Relaxed structures: HfZr5N6

In HfZr5N6, every Hf atom was replaced by Ti or Mo. Each began in the structure of HfZr5N6, and the atoms and the lattice relaxed within its symmetry.

TiZr5N6 (P-6m2), relaxed in r2SCAN (VASP):
{"group": "P-6m2", "cell": {"a": 3.149, "c": 16.299}, "sites": [["N", "2h", "1/3", "2/3", 0.0845], ["N", "2h", "1/3", "2/3", 0.2539], ["N", "2h", "1/3", "2/3", 0.4227], ["Ti", "1b", 0, 0, 0.5], ["Zr", "1e", "2/3", "1/3", 0], ["Zr", "2g", 0, 0, 0.1694], ["Zr", "2i", "2/3", "1/3", 0.3388]]}

TiZr5N6 (P-6m2), relaxed in PBEsol (VASP):
{"group": "P-6m2", "cell": {"a": 3.128, "c": 16.156}, "sites": [["N", "2h", "1/3", "2/3", 0.0846], ["N", "2h", "1/3", "2/3", 0.2541], ["N", "2h", "1/3", "2/3", 0.4231], ["Ti", "1b", 0, 0, 0.5], ["Zr", "1e", "2/3", "1/3", 0], ["Zr", "2g", 0, 0, 0.1695], ["Zr", "2i", "2/3", "1/3", 0.3391]]}

MoZr5N6 (P-6m2), relaxed in PBEsol (VASP):
{"group": "P-6m2", "cell": {"a": 3.112, "c": 16.362}, "sites": [["Mo", "1b", 0, 0, 0.5], ["N", "2h", "1/3", "2/3", 0.0841], ["N", "2h", "1/3", "2/3", 0.2517], ["N", "2h", "1/3", "2/3", 0.4228], ["Zr", "1e", "2/3", "1/3", 0], ["Zr", "2g", 0, 0, 0.1681], ["Zr", "2i", "2/3", "1/3", 0.3337]]}

MoZr5N6 (P-6m2), held on the lattice of HfZr5N6, relaxed in r2SCAN (VASP):
{"group": "P-6m2", "cell": {"a": 3.177, "c": 16.438}, "sites": [["Mo", "1b", 0, 0, 0.5], ["N", "2h", "1/3", "2/3", 0.0843], ["N", "2h", "1/3", "2/3", 0.2512], ["N", "2h", "1/3", "2/3", 0.4224], ["Zr", "1e", "2/3", "1/3", 0], ["Zr", "2g", 0, 0, 0.1682], ["Zr", "2i", "2/3", "1/3", 0.3334]]}

MoZr5N6 (P-6m2), held on the lattice of HfZr5N6, relaxed in PBEsol (VASP):
{"group": "P-6m2", "cell": {"a": 3.157, "c": 16.304}, "sites": [["Mo", "1b", 0, 0, 0.5], ["N", "2h", "1/3", "2/3", 0.0842], ["N", "2h", "1/3", "2/3", 0.2518], ["N", "2h", "1/3", "2/3", 0.4225], ["Zr", "1e", "2/3", "1/3", 0], ["Zr", "2g", 0, 0, 0.1684], ["Zr", "2i", "2/3", "1/3", 0.3341]]}
